Relaxed structures: Ag2Ni3SbO8

Hydrostatic pressure was applied to Ag2Ni3SbO8. The atoms and the lattice relaxed at each pressure.

Ag2Ni3SbO8 (R-3m), at 4 GPa, spin-polarized, relaxed in PBEsol (VASP):
{"group": "R-3m", "cell": {"a": 5.91, "c": 15.314}, "sites": [["Ag", "6c", 0, 0, 0.1449], ["Ni", "9e", 0, 0.5, 0], ["O", "6c", 0, 0, 0.2805], ["O", "18h", 0.0392, 0.5196, 0.2559], ["Sb", "3b", 0, 0, 0.5]]}

Ag2Ni3SbO8 (R-3m), at 8 GPa, spin-polarized, relaxed in PBEsol (VASP):
{"group": "R-3m", "cell": {"a": 5.849, "c": 15.292}, "sites": [["Ag", "6c", 0, 0, 0.1461], ["Ni", "9e", 0, 0.5, 0], ["O", "6c", 0, 0, 0.2804], ["O", "18h", 0.0374, 0.5187, 0.2561], ["Sb", "3b", 0, 0, 0.5]]}

Ag2Ni3SbO8 (R-3m), at 12 GPa, spin-polarized, relaxed in PBEsol (VASP):
{"group": "R-3m", "cell": {"a": 5.791, "c": 15.28}, "sites": [["Ag", "6c", 0, 0, 0.1472], ["Ni", "9e", 0, 0.5, 0], ["O", "6c", 0, 0, 0.2804], ["O", "18h", 0.0358, 0.5179, 0.2562], ["Sb", "3b", 0, 0, 0.5]]}
